Relaxed structures: Mg2WO5

In Mg2WO5, one O atom in 30 (3-fold site) was replaced by N, F or S. All runs used one cell of 48 atoms, in which the atoms and the lattice relaxed.

Mg2WO5 (Cmcm), relaxed in HSE06:
{"group": "Cmcm", "cell": {"a": 3.787, "b": 10.099, "c": 10.019}, "sites": [["Mg", "8f", 0, 0.1427, 0.0571], ["O", "4c", 0, 0.2873, 0.25], ["O", "8f", 0, 0.0441, 0.6244], ["O", "8f", 0, 0.2976, 0.5963], ["W", "4c", 0, 0.1753, 0.75]]}

Mg2WO5 (Cmcm), relaxed in r2SCAN+D3(BJ)-ATM:
{"group": "Cmcm", "cell": {"a": 3.801, "b": 10.019, "c": 9.978}, "sites": [["Mg", "8f", 0, 0.1426, 0.0578], ["O", "4c", 0, 0.2824, 0.25], ["O", "8f", 0, 0.0448, 0.6243], ["O", "8f", 0, 0.3003, 0.5942], ["W", "4c", 0, 0.1785, 0.75]]}

N substituting for O (3-fold site) in Mg2WO5 (Cmcm), 1 in 30, spin-polarized, relaxed in HSE06:
48
Lattice="5.6871 -5.0496 -0.0029 -5.6871 -5.0496 -0.0029 0 -0.0057 -10.0402" pbc="T T T"
Mg 0.022 -8.67 -9.488
Mg -1.917 -3.62 -9.485
Mg 1.896 -3.555 -9.449
O -1.856 -8.064 -9.073
O -0.04 -3.014 -9.07
O 1.896 -8.042 -9.045
O -1.94 -5.499 -8.791
O 1.896 -5.456 -8.791
O 0.044 -0.45 -8.789
O 0.003 -7.115 -7.538
W -1.886 -6.828 -7.545
W 1.896 -6.788 -7.539
O 1.896 -2.243 -7.535
O -1.899 -2.065 -7.535
W -0.009 -1.779 -7.542
O -1.952 -5.525 -6.259
O 0.057 -0.475 -6.256
O 1.896 -5.478 -6.246
O -1.858 -8.085 -6.021
O 1.896 -8.057 -6.025
O -0.037 -3.035 -6.018
Mg 1.896 -3.565 -5.746
Mg 0.015 -8.698 -5.585
Mg -1.911 -3.648 -5.582
Mg 1.896 -6.543 -4.491
Mg -1.86 -6.528 -4.448
Mg -0.035 -1.478 -4.445
O 0.021 -7.146 -4.086
O 1.896 -2.15 -4.142
O -1.917 -2.096 -4.083
O -0.044 -9.686 -3.757
O -1.851 -4.637 -3.754
N 1.896 -4.679 -3.583
W -0.007 -8.336 -2.515
O 1.896 -8.049 -2.537
O -1.877 -7.8 -2.492
W -1.888 -3.287 -2.512
W 1.896 -3.191 -2.495
O -0.018 -2.75 -2.489
O -0.075 -9.657 -1.253
O 1.896 -4.565 -1.258
O -1.821 -4.607 -1.25
O 0.054 -7.106 -0.968
O -1.95 -2.056 -0.965
O 1.896 -2.02 -0.869
Mg -1.866 -6.502 -0.595
Mg 1.896 -6.439 -0.567
Mg -0.03 -1.452 -0.592

N substituting for O (3-fold site) in Mg2WO5 (Cmcm), 1 in 30, spin-polarized, relaxed in PBEsol:
48
Lattice="5.7119 -5.0553 -0.0042 -5.7119 -5.0553 -0.0042 0 -0.0083 -10.0223" pbc="T T T"
Mg 0.022 -8.69 -9.471
Mg -1.926 -3.635 -9.467
Mg 1.904 -3.569 -9.426
O -1.863 -8.098 -9.061
O -0.041 -3.042 -9.057
O 1.904 -8.069 -9.041
O -1.955 -5.517 -8.787
O 1.904 -5.47 -8.788
O 0.051 -0.461 -8.782
O 0.002 -7.139 -7.52
W -1.898 -6.858 -7.531
W 1.904 -6.818 -7.525
O 1.904 -2.25 -7.522
O -1.906 -2.084 -7.516
W -0.006 -1.803 -7.527
O -1.951 -5.524 -6.256
O 0.047 -0.469 -6.252
O 1.904 -5.483 -6.236
O -1.875 -8.099 -5.986
O 1.904 -8.079 -6.004
O -0.029 -3.043 -5.982
Mg 1.904 -3.579 -5.693
Mg 0.013 -8.702 -5.582
Mg -1.917 -3.646 -5.578
Mg 1.904 -6.538 -4.47
Mg -1.861 -6.523 -4.445
Mg -0.043 -1.468 -4.441
O 0.025 -7.136 -4.089
O -1.929 -2.081 -4.084
O 1.904 -2.095 -4.147
O -0.05 -9.692 -3.761
O -1.854 -4.637 -3.757
N 1.904 -4.672 -3.578
W -0.008 -8.329 -2.513
O 1.904 -8.05 -2.528
O -1.886 -7.8 -2.5
W -1.896 -3.274 -2.509
W 1.904 -3.169 -2.52
O -0.018 -2.745 -2.496
O -0.075 -9.674 -1.255
O -1.829 -4.619 -1.251
O 1.904 -4.584 -1.282
O 0.047 -7.109 -0.954
O -1.951 -2.053 -0.949
O 1.904 -2.043 -0.852
Mg -1.879 -6.515 -0.597
Mg 1.904 -6.457 -0.577
Mg -0.025 -1.46 -0.593

N substituting for O (3-fold site) in Mg2WO5 (Cmcm), 1 in 30, spin-polarized, relaxed in r2SCAN:
48
Lattice="5.7131 -5.0316 -0.0044 -5.7131 -5.0316 -0.0044 0 -0.0087 -10.022" pbc="T T T"
Mg 0.017 -8.642 -9.465
Mg -1.922 -3.61 -9.461
Mg 1.904 -3.555 -9.432
O -1.872 -8.059 -9.072
O 1.904 -8.039 -9.053
O -0.033 -3.028 -9.067
O -1.94 -5.489 -8.78
O 1.904 -5.453 -8.78
O 0.036 -0.457 -8.776
O 0.003 -7.145 -7.525
W -1.896 -6.832 -7.532
W 1.904 -6.798 -7.527
O 1.904 -2.253 -7.52
O -1.908 -2.113 -7.521
W -0.008 -1.8 -7.528
O -1.948 -5.509 -6.251
O 1.904 -5.473 -6.237
O 0.044 -0.477 -6.247
O -1.876 -8.076 -5.992
O 1.904 -8.054 -5.997
O -0.028 -3.044 -5.987
Mg 1.904 -3.565 -5.718
Mg 0.011 -8.664 -5.586
Mg -1.916 -3.633 -5.582
Mg 1.904 -6.523 -4.474
Mg -1.872 -6.496 -4.439
Mg -0.032 -1.464 -4.435
O 0.016 -7.097 -4.097
O -1.92 -2.066 -4.092
O 1.904 -2.111 -4.15
O -0.033 -9.642 -3.757
O -1.871 -4.61 -3.752
N 1.904 -4.653 -3.585
W -0.008 -8.279 -2.513
O 1.904 -7.965 -2.533
O -1.887 -7.749 -2.495
W -1.897 -3.247 -2.509
W 1.904 -3.158 -2.5
O -0.017 -2.718 -2.491
O -0.068 -9.615 -1.252
O 1.904 -4.55 -1.259
O -1.836 -4.583 -1.248
O 0.044 -7.06 -0.952
O -1.948 -2.028 -0.948
O 1.904 -2.002 -0.856
Mg -1.88 -6.474 -0.597
Mg 1.904 -6.424 -0.578
Mg -0.024 -1.442 -0.593

N substituting for O (3-fold site) in Mg2WO5 (Cmcm), 1 in 30, spin-polarized, relaxed in r2SCAN+D3(BJ)-ATM:
48
Lattice="5.7095 -5.0112 -0.0048 -5.7095 -5.0112 -0.0048 0 -0.0096 -9.9925" pbc="T T T"
Mg 0.015 -8.606 -9.435
Mg -1.918 -3.595 -9.43
Mg 1.903 -3.545 -9.406
O -1.875 -8.035 -9.05
O 1.903 -8.018 -9.034
O -0.028 -3.024 -9.045
O -1.933 -5.469 -8.755
O 1.903 -5.436 -8.756
O 0.03 -0.457 -8.75
O 0.003 -7.139 -7.504
W -1.895 -6.812 -7.51
W 1.903 -6.784 -7.506
O 1.903 -2.246 -7.499
O -1.907 -2.128 -7.499
W -0.008 -1.801 -7.505
O -1.941 -5.487 -6.234
O 1.903 -5.456 -6.221
O 0.038 -0.476 -6.229
O -1.879 -8.051 -5.969
O 1.903 -8.032 -5.974
O -0.024 -3.04 -5.964
Mg 1.903 -3.557 -5.694
Mg 0.01 -8.627 -5.574
Mg -1.913 -3.616 -5.569
Mg 1.903 -6.499 -4.459
Mg -1.872 -6.468 -4.425
Mg -0.031 -1.457 -4.42
O 0.015 -7.06 -4.09
O 1.903 -2.091 -4.14
O -1.918 -2.049 -4.086
O -0.029 -9.6 -3.747
O -1.875 -4.588 -3.742
N 1.903 -4.633 -3.577
W -0.008 -8.236 -2.506
O 1.903 -7.912 -2.523
O -1.886 -7.708 -2.49
W -1.895 -3.225 -2.501
W 1.903 -3.137 -2.495
O -0.017 -2.697 -2.486
O 1.903 -4.531 -1.258
O -0.066 -9.573 -1.249
O -1.837 -4.562 -1.244
O 0.04 -7.023 -0.944
O -1.943 -2.011 -0.939
O 1.903 -1.988 -0.851
Mg -1.88 -6.446 -0.596
Mg 1.903 -6.402 -0.582
Mg -0.023 -1.435 -0.591

F substituting for O (3-fold site) in Mg2WO5 (Cmcm), 1 in 30, spin-polarized, relaxed in HSE06:
48
Lattice="5.7034 -5.0387 -0.019 -5.7034 -5.0387 -0.019 0 -0.0377 -10.0178" pbc="T T T"
Mg -0.004 -8.662 -9.474
Mg -1.897 -3.624 -9.455
Mg 1.901 -3.625 -9.409
O -1.908 -8.063 -9.091
O 1.901 -8.096 -9.062
O 0.007 -3.024 -9.072
O -1.9 -5.506 -8.765
O 1.901 -5.526 -8.84
O -0.001 -0.467 -8.746
O -0.003 -7.196 -7.557
W 1.901 -6.846 -7.566
W -1.896 -6.846 -7.524
O -1.899 -2.157 -7.538
O 1.901 -2.22 -7.505
W -0.005 -1.808 -7.505
O 1.901 -5.514 -6.311
O -1.928 -5.541 -6.248
O 0.027 -0.502 -6.229
O -1.878 -8.104 -6.016
O 1.901 -8.08 -6.028
O -0.023 -3.065 -5.997
Mg 0.014 -8.69 -5.597
Mg -1.915 -3.652 -5.578
Mg 1.901 -3.62 -5.65
Mg 1.901 -6.556 -4.513
Mg -1.89 -6.524 -4.427
Mg -0.011 -1.485 -4.408
O 0.02 -7.101 -4.108
O 1.901 -2.152 -4.089
O -1.921 -2.062 -4.089
F 1.901 -4.687 -3.908
O 0.033 -9.662 -3.772
O -1.934 -4.623 -3.753
W -0.005 -8.308 -2.531
O -1.851 -7.865 -2.545
O 1.901 -7.915 -2.533
W -1.896 -3.269 -2.512
O -0.05 -2.826 -2.526
W 1.901 -3.128 -2.4
O -0.044 -9.623 -1.264
O 1.901 -4.581 -1.349
O -1.857 -4.584 -1.245
O 0.03 -7.074 -0.968
O -1.931 -2.035 -0.949
O 1.901 -1.925 -0.926
Mg -1.848 -6.455 -0.571
Mg 1.901 -6.472 -0.634
Mg -0.053 -1.416 -0.552

F substituting for O (3-fold site) in Mg2WO5 (Cmcm), 1 in 30, spin-polarized, relaxed in PBEsol:
48
Lattice="5.7162 -5.0476 -0.0182 -5.7162 -5.0476 -0.0182 0 -0.0361 -10.0238" pbc="T T T"
Mg -0.009 -8.668 -9.48
Mg -1.897 -3.621 -9.462
Mg 1.905 -3.642 -9.414
O -1.922 -8.073 -9.112
O 1.905 -8.113 -9.084
O 0.017 -3.026 -9.094
O -1.905 -5.502 -8.763
O 1.905 -5.535 -8.849
O 0 -0.454 -8.745
O -0.004 -7.212 -7.566
W 1.905 -6.872 -7.569
W -1.901 -6.866 -7.525
O -1.902 -2.165 -7.548
O 1.905 -2.225 -7.503
W -0.005 -1.819 -7.506
O 1.905 -5.521 -6.307
O -1.931 -5.543 -6.249
O 0.026 -0.495 -6.231
O -1.881 -8.124 -6.008
O 1.905 -8.099 -6.019
O -0.025 -3.077 -5.99
Mg 1.905 -3.627 -5.657
Mg 0.016 -8.707 -5.586
Mg -1.921 -3.659 -5.568
Mg 1.905 -6.564 -4.502
Mg -1.899 -6.53 -4.437
Mg -0.007 -1.482 -4.418
O 0.009 -7.099 -4.113
O 1.905 -2.15 -4.099
O -1.914 -2.052 -4.094
F 1.905 -4.68 -3.896
O 0.064 -9.69 -3.777
O -1.97 -4.642 -3.759
O -1.882 -7.946 -2.567
W -0.003 -8.314 -2.531
O 1.905 -7.901 -2.529
W -1.902 -3.267 -2.513
O -0.024 -2.898 -2.549
W 1.905 -3.118 -2.403
O -0.034 -9.641 -1.256
O 1.905 -4.586 -1.35
O -1.872 -4.593 -1.238
O 0.012 -7.069 -0.963
O -1.917 -2.022 -0.944
O 1.905 -1.91 -0.941
Mg -1.852 -6.452 -0.55
Mg 1.905 -6.492 -0.644
Mg -0.053 -1.404 -0.532

F substituting for O (3-fold site) in Mg2WO5 (Cmcm), 1 in 30, spin-polarized, relaxed in r2SCAN:
48
Lattice="5.7257 -5.0216 -0.0183 -5.7257 -5.0216 -0.0183 0 -0.0362 -10.0056" pbc="T T T"
Mg -0.007 -8.629 -9.457
Mg -1.902 -3.607 -9.438
Mg 1.909 -3.619 -9.395
O 1.909 -8.086 -9.069
O -1.921 -8.048 -9.097
O 0.012 -3.027 -9.079
O -1.901 -5.487 -8.753
O 1.909 -5.514 -8.83
O -0.007 -0.465 -8.735
W 1.909 -6.848 -7.554
O -0.003 -7.209 -7.548
W -1.904 -6.843 -7.514
O -1.905 -2.187 -7.529
O 1.909 -2.236 -7.496
W -0.005 -1.822 -7.495
O 1.909 -5.502 -6.298
O -1.934 -5.523 -6.239
O 0.026 -0.502 -6.221
O -1.889 -8.093 -5.992
O 1.909 -8.07 -6.003
O -0.02 -3.072 -5.974
Mg 0.013 -8.659 -5.591
Mg -1.922 -3.638 -5.572
Mg 1.909 -3.613 -5.643
Mg 1.909 -6.533 -4.492
Mg -1.902 -6.496 -4.421
Mg -0.007 -1.475 -4.403
O 0.012 -7.054 -4.116
O 1.909 -2.128 -4.094
O -1.921 -2.033 -4.098
F 1.909 -4.662 -3.897
O 0.053 -9.626 -3.77
O -1.961 -4.604 -3.751
W -0.005 -8.257 -2.527
O -1.869 -7.839 -2.55
O 1.909 -7.837 -2.53
W -1.904 -3.235 -2.509
O -0.04 -2.817 -2.532
W 1.909 -3.095 -2.397
O -0.038 -9.584 -1.258
O 1.909 -4.558 -1.344
O -1.87 -4.562 -1.24
O 0.022 -7.027 -0.952
O -1.93 -2.006 -0.934
O 1.909 -1.895 -0.917
Mg 1.909 -6.454 -0.642
Mg -1.857 -6.426 -0.567
Mg -0.052 -1.404 -0.549

F substituting for O (3-fold site) in Mg2WO5 (Cmcm), 1 in 30, spin-polarized, relaxed in r2SCAN+D3(BJ)-ATM:
48
Lattice="5.7223 -5.0004 -0.0175 -5.7223 -5.0004 -0.0175 0 -0.0346 -9.9767" pbc="T T T"
Mg -0.007 -8.591 -9.427
Mg -1.901 -3.591 -9.409
Mg 1.907 -3.603 -9.368
O -1.919 -8.021 -9.075
O 0.012 -3.021 -9.057
O 1.907 -8.059 -9.047
O 1.907 -5.491 -8.802
O -1.897 -5.464 -8.728
O -0.01 -0.464 -8.711
O -0.003 -7.193 -7.523
W -1.903 -6.821 -7.492
W 1.907 -6.827 -7.53
O -1.904 -2.193 -7.506
O 1.907 -2.236 -7.477
W -0.005 -1.821 -7.474
O 1.907 -5.48 -6.276
O -1.933 -5.499 -6.222
O 0.026 -0.499 -6.204
O -1.89 -8.065 -5.969
O 1.907 -8.043 -5.979
O -0.018 -3.065 -5.951
Mg 0.012 -8.62 -5.577
Mg -1.919 -3.619 -5.559
Mg 1.907 -3.598 -5.625
Mg 1.907 -6.505 -4.474
Mg -1.902 -6.467 -4.407
Mg -0.005 -1.467 -4.39
O 0.01 -7.015 -4.107
O 1.907 -2.111 -4.085
O -1.918 -2.014 -4.09
F 1.907 -4.64 -3.881
O 0.054 -9.582 -3.759
O -1.962 -4.581 -3.742
W -0.005 -8.214 -2.519
O -1.868 -7.793 -2.539
O 1.907 -7.789 -2.523
W -1.902 -3.213 -2.502
O -0.039 -2.792 -2.521
W 1.907 -3.075 -2.389
O -0.039 -9.542 -1.254
O 1.907 -4.537 -1.338
O -1.869 -4.541 -1.237
O 0.023 -6.99 -0.944
O -1.93 -1.99 -0.926
O 1.907 -1.879 -0.908
Mg -1.856 -6.4 -0.568
Mg 1.907 -6.427 -0.639
Mg -0.052 -1.4 -0.55

S substituting for O (3-fold site) in Mg2WO5 (Cmcm), 1 in 30, relaxed in HSE06:
48
Lattice="5.6516 -5.1353 -0.073 -5.6516 -5.1353 -0.073 0 -0.1448 -10.116" pbc="T T T"
Mg 0.012 -8.942 -9.705
Mg -1.896 -3.807 -9.632
O -1.85 -8.237 -9.282
Mg 1.884 -3.795 -9.293
O -0.034 -3.102 -9.209
O 1.884 -8.468 -9.096
O 1.884 -5.818 -9.014
O -1.818 -5.69 -8.93
O -0.065 -0.554 -8.857
O -0.015 -7.422 -7.663
W 1.884 -7.133 -7.744
W -1.87 -7.021 -7.686
O 1.884 -2.294 -7.716
O -1.869 -2.287 -7.59
W -0.014 -1.886 -7.613
O 1.884 -5.79 -6.469
O -1.901 -5.738 -6.379
O 0.017 -0.603 -6.306
O 1.884 -8.402 -6.179
O -1.928 -8.335 -6.221
O 0.044 -3.2 -6.148
Mg -0.053 -8.976 -5.779
Mg 1.884 -3.887 -5.729
Mg -1.831 -3.841 -5.706
Mg 1.884 -6.978 -4.777
Mg -1.857 -6.677 -4.548
Mg -0.027 -1.541 -4.475
O -0.018 -7.421 -4.284
O -1.866 -2.286 -4.211
O 1.884 -2.134 -4.113
O -0.143 -9.919 -3.899
O -1.741 -4.784 -3.826
S 1.884 -4.99 -3.549
O 1.884 -8.436 -2.784
W -0.014 -8.549 -2.677
O -1.843 -7.853 -2.554
W -1.87 -3.414 -2.604
O -0.041 -2.718 -2.481
W 1.884 -2.992 -2.38
O -0.225 -9.809 -1.379
O -1.658 -4.673 -1.306
O 0.187 -7.261 -1.147
O -3.768 -6.815 -1.139
O -2.071 -2.126 -1.074
O 1.884 -4.247 -1.032
Mg 1.884 -6.241 -0.905
Mg -1.726 -6.573 -0.672
Mg -0.158 -1.437 -0.599

S substituting for O (3-fold site) in Mg2WO5 (Cmcm), 1 in 30, relaxed in PBEsol:
48
Lattice="5.6709 -5.137 -0.0758 -5.6709 -5.137 -0.0758 0 -0.1504 -10.1131" pbc="T T T"
Mg 0.013 -8.95 -9.71
Mg -1.903 -3.813 -9.634
O -1.859 -8.255 -9.289
Mg 1.89 -3.815 -9.263
O -0.031 -3.118 -9.213
O 1.89 -8.491 -9.106
O 1.89 -5.831 -9.039
O -1.842 -5.694 -8.933
O -0.049 -0.557 -8.857
W 1.89 -7.148 -7.752
O -0.014 -7.422 -7.67
W -1.877 -7.043 -7.685
O 1.89 -2.323 -7.693
O -1.876 -2.285 -7.594
W -0.013 -1.906 -7.609
O 1.89 -5.771 -6.483
O -1.914 -5.739 -6.38
O 0.024 -0.602 -6.304
O 1.89 -8.413 -6.179
O -1.92 -8.347 -6.201
O 0.03 -3.21 -6.125
Mg -0.044 -8.987 -5.775
Mg 1.89 -3.874 -5.701
Mg -1.847 -3.85 -5.699
Mg 1.89 -6.959 -4.798
Mg -1.858 -6.692 -4.555
Mg -0.032 -1.555 -4.479
O -0.003 -7.415 -4.291
O -1.887 -2.278 -4.215
O 1.89 -2.161 -4.156
O -0.147 -9.934 -3.907
O -1.744 -4.797 -3.831
S 1.89 -5.012 -3.514
O 1.89 -8.472 -2.766
W -0.013 -8.547 -2.68
O -1.851 -7.848 -2.572
W -1.877 -3.41 -2.604
O -0.039 -2.711 -2.497
W 1.89 -2.972 -2.386
O -0.262 -9.817 -1.38
O -1.628 -4.68 -1.304
O -3.781 -6.772 -1.157
O 0.187 -7.262 -1.144
O -2.078 -2.125 -1.068
O 1.89 -4.219 -1.021
Mg 1.89 -6.224 -0.94
Mg -1.735 -6.576 -0.674
Mg -0.155 -1.439 -0.598

S substituting for O (3-fold site) in Mg2WO5 (Cmcm), 1 in 30, relaxed in r2SCAN:
48
Lattice="5.6687 -5.1224 -0.0775 -5.6687 -5.1224 -0.0775 0 -0.1534 -10.1072" pbc="T T T"
Mg 0.008 -8.928 -9.703
Mg -1.897 -3.806 -9.625
O -1.864 -8.237 -9.289
Mg 1.89 -3.816 -9.253
O -0.026 -3.114 -9.211
O 1.89 -8.491 -9.096
O 1.89 -5.832 -9.036
O -1.824 -5.686 -8.932
O -0.066 -0.564 -8.855
W 1.89 -7.145 -7.751
O -0.015 -7.436 -7.666
W -1.875 -7.027 -7.683
O 1.89 -2.323 -7.691
O -1.874 -2.314 -7.588
W -0.015 -1.904 -7.605
O 1.89 -5.77 -6.482
O -1.905 -5.727 -6.38
O 0.015 -0.605 -6.302
O 1.89 -8.398 -6.169
O -1.926 -8.329 -6.197
O 0.036 -3.207 -6.12
Mg -0.047 -8.961 -5.78
Mg 1.89 -3.872 -5.708
Mg -1.843 -3.839 -5.703
Mg 1.89 -6.946 -4.793
Mg -1.858 -6.67 -4.552
Mg -0.031 -1.548 -4.474
O -0.007 -7.395 -4.296
O -1.883 -2.273 -4.219
O 1.89 -2.138 -4.148
O -0.146 -9.904 -3.909
O -1.743 -4.781 -3.831
S 1.89 -4.992 -3.517
O 1.89 -8.443 -2.776
W -0.014 -8.522 -2.682
O -1.849 -7.802 -2.568
W -1.876 -3.4 -2.605
O -0.041 -2.68 -2.49
W 1.89 -2.951 -2.381
O -0.273 -9.782 -1.381
O -1.616 -4.66 -1.304
O -3.779 -6.735 -1.163
O 0.195 -7.239 -1.141
O -2.085 -2.117 -1.064
O 1.89 -4.191 -1.015
Mg 1.89 -6.193 -0.949
Mg -1.727 -6.553 -0.681
Mg -0.162 -1.431 -0.603

S substituting for O (3-fold site) in Mg2WO5 (Cmcm), 1 in 30, relaxed in r2SCAN+D3(BJ)-ATM:
48
Lattice="5.6624 -5.1022 -0.0795 -5.6624 -5.1022 -0.0795 0 -0.1573 -10.0776" pbc="T T T"
Mg 0.006 -8.896 -9.677
Mg -1.893 -3.793 -9.597
O -1.866 -8.213 -9.267
Mg 1.887 -3.813 -9.216
O -0.022 -3.111 -9.188
O 1.887 -8.476 -9.074
O 1.887 -5.821 -9.021
O -1.82 -5.668 -8.91
O -0.068 -0.566 -8.831
W 1.887 -7.129 -7.734
W -1.873 -7.008 -7.663
O 1.887 -2.326 -7.663
O -0.015 -7.425 -7.648
O -1.872 -2.323 -7.569
W -0.014 -1.906 -7.583
O 1.887 -5.747 -6.472
O -1.9 -5.706 -6.365
O 0.013 -0.604 -6.285
O 1.887 -8.374 -6.15
O -1.923 -8.305 -6.175
O 0.035 -3.203 -6.095
Mg -0.045 -8.928 -5.767
Mg 1.887 -3.858 -5.686
Mg -1.842 -3.826 -5.688
Mg 1.887 -6.916 -4.786
Mg -1.855 -6.648 -4.543
Mg -0.032 -1.546 -4.463
O -0.004 -7.362 -4.291
O -1.884 -2.26 -4.211
O 1.887 -2.131 -4.149
O -0.146 -9.869 -3.902
O -1.742 -4.767 -3.822
S 1.887 -4.978 -3.496
O 1.887 -8.417 -2.766
W -0.014 -8.487 -2.678
O -1.847 -7.757 -2.568
W -1.873 -3.385 -2.599
O -0.041 -2.655 -2.489
W 1.887 -2.926 -2.375
O -0.294 -9.742 -1.38
O -1.593 -4.64 -1.3
O -3.775 -6.683 -1.169
O 0.197 -7.208 -1.138
O -2.084 -2.106 -1.058
Mg 1.887 -6.159 -0.963
O 1.887 -4.16 -1.008
Mg -1.723 -6.526 -0.683
Mg -0.164 -1.424 -0.604
